Ta2Ti3NbW8Cr2 (Pm)

This crystal was modelled from TaNb2W4Mo (R-3m; itself made from TaW3 by substitution) by replacing Mo by Cr, then replacing 75% of the Nb by Ti in an ordered pattern.

Method
The geometry is from r2SCAN (our DFT code, 500 eV cutoff) under symmetry constraints. Single-point runs followed with the hybrid HSE06 (our DFT code) and the hybrid HISS+SOC (our DFT code). Values from PBEsol (our DFT code) follow a separate relaxation.

Computing times, on virtual CPUs of a shared AMD EPYC server
Method | k-points | One run
r2SCAN (our DFT code) | 7×4×4 | 3.4 min on 1 CPU
r2SCAN (VASP) | 7×4×4 | not given
PBEsol (our DFT code) | 7×4×4 | 2.5 min on 1 CPU
r2SCAN (our DFT code, second run) | 7×4×4 | 1.7 min on 2 CPUs
HSE06 (our DFT code) | 7×4×4 | 2.1 min on 8 CPUs
HISS+SOC (our DFT code) | 7×4×4 | 15 min on 16 CPUs
One run is the wall time to compute the 16-atom cell from scratch, at fixed geometry with those k-points, plus any analysis of its bands, orbitals and charges, which differs between methods.

The properties listed below are for a state with no moment on Cr. HSE06 tends to make a metal's bands too wide and its moments too large, so a GGA is often nearer to measurement. HISS+SOC tends to make a metal's bands too wide and its moments too large, so a GGA is often nearer to measurement. HISS is a doubly range-separated hybrid on PBE, with exact exchange only at middle range. The density of states is a broadened average over interpolated bands, and can be 20% or more from the value at the Fermi level itself.

Structure
The crystal is monoclinic (Pm). Its primitive cell in extended XYZ format, in Å:
16
Lattice="-4.4832 0 0 0 -2.59 7.2175 0 7.7808 0.0038" pbc="T T T"
Ti -2.242 -1.274 6.253
Ti 0 2.576 6.217
Ti 0 2.596 0.965
Nb -2.242 6.483 0.946
Cr -2.242 6.478 3.609
Cr 0 2.602 3.606
Ta 0 -2.588 7.214
Ta -2.242 3.89 0.009
W 0 5.195 4.482
W -2.242 1.294 4.485
W 0 0.001 5.373
W -2.242 3.895 5.38
W 0 0.021 2.769
W -2.242 3.872 2.759
W 0 5.191 1.852
W -2.242 1.293 1.851

Stability
At 0 K, PBEsol finds no imaginary vibration at the zone centre. In r2SCAN it is unstable against its elements.

Properties
Property | r2SCAN | HSE06 | PBEsol | HISS+SOC
Formation energy (eV/atom) | 0.070 | n/a | 0.018 | n/a
Volume per atom (Å³) | 15.74 | n/a | 15.44 | n/a
Density of states within 0.4 eV of E_F (states/eV per atom) | 0.93 | 0.75 | 0.97 | 0.71

It has no band gap in r2SCAN. It has none in HSE06 or HISS+SOC either.